Relaxed structures: HfTiSe4

Hydrostatic pressure was applied to HfTiSe4. The atoms and the lattice relaxed at each pressure.

HfTiSe4 (P2/m), relaxed in optB88-vdW (VASP):
{"group": "P2/m", "cell": {"a": 6.142, "b": 3.664, "c": 6.345, "beta": 90.05}, "sites": [["Hf", "1a", 0, 0, 0], ["Se", "2m", 0.2505, 0, 0.3427], ["Se", "2n", 0.2577, 0.5, 0.8245], ["Ti", "1f", 0, 0.5, 0.5]]}

HfTiSe4 (P2/m), relaxed in vdW-DF2 (VASP):
{"group": "P2/m", "cell": {"a": 6.388, "b": 3.792, "c": 6.566, "beta": 90.04}, "sites": [["Hf", "1a", 0, 0, 0], ["Se", "2m", 0.2409, 0, 0.3421], ["Se", "2n", 0.2473, 0.5, 0.8251], ["Ti", "1f", 0, 0.5, 0.5]]}

HfTiSe4 (P2/m), relaxed in r2SCAN+D3(BJ)+SOC (our DFT code):
{"group": "P2/m", "cell": {"a": 6.113, "b": 3.65, "c": 6.323, "beta": 90.05}, "sites": [["Hf", "1a", 0, 0, 0], ["Se", "2m", 0.2479, 0, 0.3428], ["Se", "2n", 0.255, 0.5, 0.8242], ["Ti", "1f", 0, 0.5, 0.5]]}

HfTiSe4 (P2/m), at 1 GPa, relaxed in r2SCAN+D3(BJ) (our DFT code):
{"group": "P2/m", "cell": {"a": 5.996, "b": 3.635, "c": 6.296, "beta": 90.04}, "sites": [["Hf", "1a", 0, 0, 0], ["Se", "2m", 0.2528, 0, 0.343], ["Se", "2n", 0.2603, 0.5, 0.824], ["Ti", "1f", 0, 0.5, 0.5]]}

HfTiSe4 (P2/m), at 1 GPa, relaxed in rVV10 (our DFT code):
{"group": "P2/m", "cell": {"a": 6.02, "b": 3.675, "c": 6.367, "beta": 90.06}, "sites": [["Hf", "1a", 0, 0, 0], ["Se", "2m", 0.2568, 0, 0.3431], ["Se", "2n", 0.2647, 0.5, 0.824], ["Ti", "1f", 0, 0.5, 0.5]]}

HfTiSe4 (P2/m), at 1 GPa, relaxed in optB88-vdW (VASP):
{"group": "P2/m", "cell": {"a": 6.02, "b": 3.645, "c": 6.313, "beta": 90.05}, "sites": [["Hf", "1a", 0, 0, 0], ["Se", "2m", 0.2558, 0, 0.3427], ["Se", "2n", 0.2634, 0.5, 0.8244], ["Ti", "1f", 0, 0.5, 0.5]]}

HfTiSe4 (P2/m), at 1 GPa, relaxed in vdW-DF2 (VASP):
{"group": "P2/m", "cell": {"a": 6.237, "b": 3.77, "c": 6.529, "beta": 90.06}, "sites": [["Hf", "1a", 0, 0, 0], ["Se", "2m", 0.2469, 0, 0.3422], ["Se", "2n", 0.2538, 0.5, 0.825], ["Ti", "1f", 0, 0.5, 0.5]]}

HfTiSe4 (P2/m), at 1 GPa, relaxed in r2SCAN+D3(BJ)+SOC (our DFT code):
{"group": "P2/m", "cell": {"a": 5.997, "b": 3.632, "c": 6.292, "beta": 90.05}, "sites": [["Hf", "1a", 0, 0, 0], ["Se", "2m", 0.2529, 0, 0.3429], ["Se", "2n", 0.2604, 0.5, 0.8242], ["Ti", "1f", 0, 0.5, 0.5]]}

HfTiSe4 (P2/m), at 1 GPa, relaxed in HSE06+D3(BJ) (our DFT code):
{"group": "P2/m", "cell": {"a": 5.809, "b": 3.583, "c": 6.206, "beta": 90.02}, "sites": [["Hf", "1a", 0, 0, 0], ["Se", "2m", 0.2615, 0, 0.3444], ["Se", "2n", 0.2703, 0.5, 0.8224], ["Ti", "1f", 0, 0.5, 0.5]]}

HfTiSe4 (P2/m), at 1 GPa, relaxed in LDA (SIESTA):
{"group": "P2/m", "cell": {"a": 5.784, "b": 3.549, "c": 6.145, "beta": 90.05}, "sites": [["Hf", "1a", 0, 0, 0], ["Se", "2m", 0.2661, 0, 0.3424], ["Se", "2n", 0.2737, 0.5, 0.8248], ["Ti", "1f", 0, 0.5, 0.5]]}

HfTiSe4 (P2/m), at 2 GPa, relaxed in r2SCAN+D3(BJ) (our DFT code):
{"group": "P2/m", "cell": {"a": 5.908, "b": 3.619, "c": 6.267, "beta": 90.04}, "sites": [["Hf", "1a", 0, 0, 0], ["Se", "2m", 0.2567, 0, 0.3431], ["Se", "2n", 0.2645, 0.5, 0.824], ["Ti", "1f", 0, 0.5, 0.5]]}

HfTiSe4 (P2/m), at 2 GPa, relaxed in rVV10 (our DFT code):
{"group": "P2/m", "cell": {"a": 5.949, "b": 3.656, "c": 6.335, "beta": 90.06}, "sites": [["Hf", "1a", 0, 0, 0], ["Se", "2m", 0.2601, 0, 0.3432], ["Se", "2n", 0.2683, 0.5, 0.824], ["Ti", "1f", 0, 0.5, 0.5]]}

HfTiSe4 (P2/m), at 2 GPa, relaxed in optB88-vdW (VASP):
{"group": "P2/m", "cell": {"a": 5.939, "b": 3.627, "c": 6.283, "beta": 90.05}, "sites": [["Hf", "1a", 0, 0, 0], ["Se", "2m", 0.2595, 0, 0.3428], ["Se", "2n", 0.2675, 0.5, 0.8243], ["Ti", "1f", 0, 0.5, 0.5]]}

HfTiSe4 (P2/m), at 2 GPa, relaxed in vdW-DF2 (VASP):
{"group": "P2/m", "cell": {"a": 6.128, "b": 3.751, "c": 6.497, "beta": 90.0}, "sites": [["Hf", "1a", 0, 0, 0], ["Se", "2m", 0.2513, 0, 0.3421], ["Se", "2n", 0.2585, 0.5, 0.8247], ["Ti", "1f", 0, 0.5, 0.5]]}

HfTiSe4 (P2/m), at 2 GPa, relaxed in r2SCAN+D3(BJ)+SOC (our DFT code):
{"group": "P2/m", "cell": {"a": 5.912, "b": 3.615, "c": 6.263, "beta": 90.05}, "sites": [["Hf", "1a", 0, 0, 0], ["Se", "2m", 0.2568, 0, 0.343], ["Se", "2n", 0.2645, 0.5, 0.8241], ["Ti", "1f", 0, 0.5, 0.5]]}

HfTiSe4 (P2/m), at 2 GPa, relaxed in HSE06+D3(BJ) (our DFT code):
{"group": "P2/m", "cell": {"a": 5.751, "b": 3.566, "c": 6.178, "beta": 90.03}, "sites": [["Hf", "1a", 0, 0, 0], ["Se", "2m", 0.2644, 0, 0.3444], ["Se", "2n", 0.2735, 0.5, 0.8224], ["Ti", "1f", 0, 0.5, 0.5]]}

HfTiSe4 (P2/m), at 2 GPa, relaxed in LDA (SIESTA):
{"group": "P2/m", "cell": {"a": 5.738, "b": 3.533, "c": 6.118, "beta": 90.08}, "sites": [["Hf", "1a", 0, 0, 0], ["Se", "2m", 0.2687, 0, 0.3425], ["Se", "2n", 0.2764, 0.5, 0.8249], ["Ti", "1f", 0, 0.5, 0.5]]}

HfTiSe4 (P2/m), at 4 GPa, relaxed in r2SCAN+D3(BJ) (our DFT code):
{"group": "P2/m", "cell": {"a": 5.79, "b": 3.587, "c": 6.214, "beta": 90.05}, "sites": [["Hf", "1a", 0, 0, 0], ["Se", "2m", 0.2624, 0, 0.3432], ["Se", "2n", 0.2707, 0.5, 0.8239], ["Ti", "1f", 0, 0.5, 0.5]]}

HfTiSe4 (P2/m), at 4 GPa, relaxed in rVV10 (our DFT code):
{"group": "P2/m", "cell": {"a": 5.848, "b": 3.622, "c": 6.275, "beta": 90.06}, "sites": [["Hf", "1a", 0, 0, 0], ["Se", "2m", 0.2651, 0, 0.3433], ["Se", "2n", 0.2738, 0.5, 0.8239], ["Ti", "1f", 0, 0.5, 0.5]]}

HfTiSe4 (P2/m), at 4 GPa, relaxed in optB88-vdW (VASP):
{"group": "P2/m", "cell": {"a": 5.829, "b": 3.593, "c": 6.225, "beta": 90.05}, "sites": [["Hf", "1a", 0, 0, 0], ["Se", "2m", 0.265, 0, 0.343], ["Se", "2n", 0.2734, 0.5, 0.8241], ["Ti", "1f", 0, 0.5, 0.5]]}

HfTiSe4 (P2/m), at 4 GPa, relaxed in vdW-DF2 (VASP):
{"group": "P2/m", "cell": {"a": 5.986, "b": 3.715, "c": 6.434, "beta": 90.06}, "sites": [["Hf", "1a", 0, 0, 0], ["Se", "2m", 0.2576, 0, 0.3425], ["Se", "2n", 0.2654, 0.5, 0.8247], ["Ti", "1f", 0, 0.5, 0.5]]}

HfTiSe4 (P2/m), at 4 GPa, relaxed in r2SCAN+D3(BJ)+SOC (our DFT code):
{"group": "P2/m", "cell": {"a": 5.794, "b": 3.584, "c": 6.21, "beta": 90.05}, "sites": [["Hf", "1a", 0, 0, 0], ["Se", "2m", 0.2624, 0, 0.3431], ["Se", "2n", 0.2706, 0.5, 0.824], ["Ti", "1f", 0, 0.5, 0.5]]}

HfTiSe4 (P2/m), at 4 GPa, relaxed in HSE06+D3(BJ) (our DFT code):
{"group": "P2/m", "cell": {"a": 5.662, "b": 3.534, "c": 6.124, "beta": 90.06}, "sites": [["Hf", "1a", 0, 0, 0], ["Se", "2m", 0.2691, 0, 0.3445], ["Se", "2n", 0.2786, 0.5, 0.8225], ["Ti", "1f", 0, 0.5, 0.5]]}

HfTiSe4 (P2/m), at 4 GPa, relaxed in LDA (SIESTA):
{"group": "P2/m", "cell": {"a": 5.669, "b": 3.502, "c": 6.069, "beta": 90.07}, "sites": [["Hf", "1a", 0, 0, 0], ["Se", "2m", 0.2727, 0, 0.3425], ["Se", "2n", 0.2808, 0.5, 0.8247], ["Ti", "1f", 0, 0.5, 0.5]]}
